Relaxed structures: Pb4CdS4Te

In Pb4CdS4Te, every Pb atom was replaced by Mg, Zn or Sn. Each began in the structure of Pb4CdS4Te, and the atoms and the lattice relaxed within its symmetry.

Pb4CdS4Te (I4/m), relaxed in SG4 (VASP):
{"group": "I4/m", "cell": {"a": 9.375, "c": 5.888}, "sites": [["Cd", "2b", 0, 0, 0.5], ["Pb", "8h", 0.1106, 0.6855, 0], ["S", "8h", 0.1048, 0.7208, 0.5], ["Te", "2a", 0, 0, 0]]}

Mg4CdS4Te (I4/m), relaxed in PBEsol (VASP):
{"group": "I4/m", "cell": {"a": 8.512, "c": 5.406}, "sites": [["Cd", "2b", 0, 0, 0.5], ["Mg", "8h", 0.1142, 0.6777, 0], ["S", "8h", 0.1088, 0.6884, 0.5], ["Te", "2a", 0, 0, 0]]}

Mg4CdS4Te (I4/m), relaxed in SG4 (VASP):
{"group": "I4/m", "cell": {"a": 8.488, "c": 5.395}, "sites": [["Cd", "2b", 0, 0, 0.5], ["Mg", "8h", 0.1142, 0.6776, 0], ["S", "8h", 0.1091, 0.6883, 0.5], ["Te", "2a", 0, 0, 0]]}

Zn4CdS4Te (I4/m), unstable to distortion according to a learned potential, relaxed in PBEsol (VASP):
{"group": "I4/m", "cell": {"a": 8.19, "c": 5.409}, "sites": [["Cd", "2b", 0, 0, 0.5], ["S", "8h", 0.1113, 0.6818, 0.5], ["Te", "2a", 0, 0, 0], ["Zn", "8h", 0.1151, 0.6755, 0]]}

Zn4CdS4Te (I4/m), unstable to distortion according to a learned potential, relaxed in SG4 (VASP):
{"group": "I4/m", "cell": {"a": 8.171, "c": 5.386}, "sites": [["Cd", "2b", 0, 0, 0.5], ["S", "8h", 0.1117, 0.6814, 0.5], ["Te", "2a", 0, 0, 0], ["Zn", "8h", 0.1158, 0.6755, 0]]}

Sn4CdS4Te (I4/m), unstable to distortion according to a learned potential, relaxed in PBEsol (VASP):
{"group": "I4/m", "cell": {"a": 9.223, "c": 5.791}, "sites": [["Cd", "2b", 0, 0, 0.5], ["S", "8h", 0.1089, 0.7173, 0.5], ["Sn", "8h", 0.1158, 0.6866, 0], ["Te", "2a", 0, 0, 0]]}

Sn4CdS4Te (I4/m), unstable to distortion according to a learned potential, relaxed in SG4 (VASP):
{"group": "I4/m", "cell": {"a": 9.181, "c": 5.766}, "sites": [["Cd", "2b", 0, 0, 0.5], ["S", "8h", 0.1094, 0.7164, 0.5], ["Sn", "8h", 0.1144, 0.6855, 0], ["Te", "2a", 0, 0, 0]]}

Sn4CdS4Te (I4/m), held on the lattice of Pb4CdS4Te, relaxed in r2SCAN (VASP):
{"group": "I4/m", "cell": {"a": 9.531, "c": 5.977}, "sites": [["Cd", "2b", 0, 0, 0.5], ["S", "8h", 0.1164, 0.7333, 0.5], ["Sn", "8h", 0.1234, 0.693, 0], ["Te", "2a", 0, 0, 0]]}

Sn4CdS4Te (I4/m), held on the lattice of Pb4CdS4Te, relaxed in PBEsol (VASP):
{"group": "I4/m", "cell": {"a": 9.403, "c": 5.896}, "sites": [["Cd", "2b", 0, 0, 0.5], ["S", "8h", 0.1099, 0.7229, 0.5], ["Sn", "8h", 0.1211, 0.6896, 0], ["Te", "2a", 0, 0, 0]]}

Sn4CdS4Te (I4/m), held on the lattice of Pb4CdS4Te, relaxed in SG4 (VASP):
{"group": "I4/m", "cell": {"a": 9.378, "c": 5.883}, "sites": [["Cd", "2b", 0, 0, 0.5], ["S", "8h", 0.1103, 0.7225, 0.5], ["Sn", "8h", 0.1204, 0.6887, 0], ["Te", "2a", 0, 0, 0]]}
